Monoclinic In2AlNSb2 from first principles

In2AlNSb2 was modelled from In2AlPSb2 (Cm; itself made from InSb by substitution) by replacing P by N.

PBEsol: plane-wave DFT (VASP), gave the structure
SevenNet-0: machine-learned potential, relaxed for itself

Computing times, on virtual CPUs of a shared server
Method | k-points | One run
PBEsol (VASP) | 8×6×8 | 2.9 min on 2 CPUs
SevenNet-0 | n/a | under 1 s on 1 CPU
One run is the wall time to compute the 6-atom cell from scratch, at fixed geometry with those k-points, plus any analysis of its bands, orbitals and charges, which differs between methods.

The density of states is a broadened average over interpolated bands, and can be 20% or more from the value at the Fermi level itself.

Property | Method and value
Formation energy (eV/atom) | PBEsol gives −0.055, SevenNet-0 gives −0.032
Volume per atom (Å³) | PBEsol gives 24.88, SevenNet-0 gives 26.31
Bulk modulus (GPa) | SevenNet-0 gives 46
Density of states at E_F (states/eV per atom) | PBEsol gives 0.13

It has no band gap in PBEsol.

At 0 K, SevenNet-0 finds no imaginary vibration in a supercell of 24 atoms.

The crystal is monoclinic (Cm). Its primitive cell in extended XYZ format, in Å:
6
Lattice="0 4.1314 0 -2.5257 0 5.219 6.927 -2.0657 -0.0078" pbc="T T T"
Al 4.063 0 2.184
N 4.958 0 3.809
In 4.523 2.066 4.769
In 0.175 2.066 3.528
Sb 1.373 0 2.087
Sb 4.408 2.066 0.553